Relaxed structures: FePt2Ni

The amount of Cu in FePt2Ni was varied, by putting it in place of one Fe atom in cells of 32 and 16 atoms. In each cell the atoms and the lattice relaxed.

Cu substituting for Fe in FePt2Ni (P4/mmm), 12.5% Cu, spin-polarized, relaxed in PBE (VASP):
{"group": "I4/mmm", "cell": {"a": 7.718, "c": 14.744}, "sites": [["Cu", "2a", 0, 0, 0], ["Fe", "2b", 0, 0, 0.5], ["Fe", "4c", 0, 0.5, 0], ["Fe", "4d", 0, 0.5, 0.25], ["Fe", "4e", 0, 0, 0.249], ["Ni", "8f", 0.25, 0.25, 0.25], ["Ni", "8h", 0.2476, 0.2476, 0.5], ["Pt", "16n", 0, 0.2493, 0.3749], ["Pt", "16n", 0, 0.2513, 0.1258]]}

Cu substituting for Fe in FePt2Ni (P4/mmm), 25% Cu, spin-polarized, relaxed in PBE (VASP):
{"group": "I4/mmm", "cell": {"a": 7.732, "c": 7.326}, "sites": [["Cu", "2a", 0, 0, 0], ["Fe", "2b", 0, 0, 0.5], ["Fe", "4c", 0, 0.5, 0], ["Ni", "8h", 0.2483, 0.2483, 0.5], ["Pt", "16n", 0, 0.2505, 0.251]]}
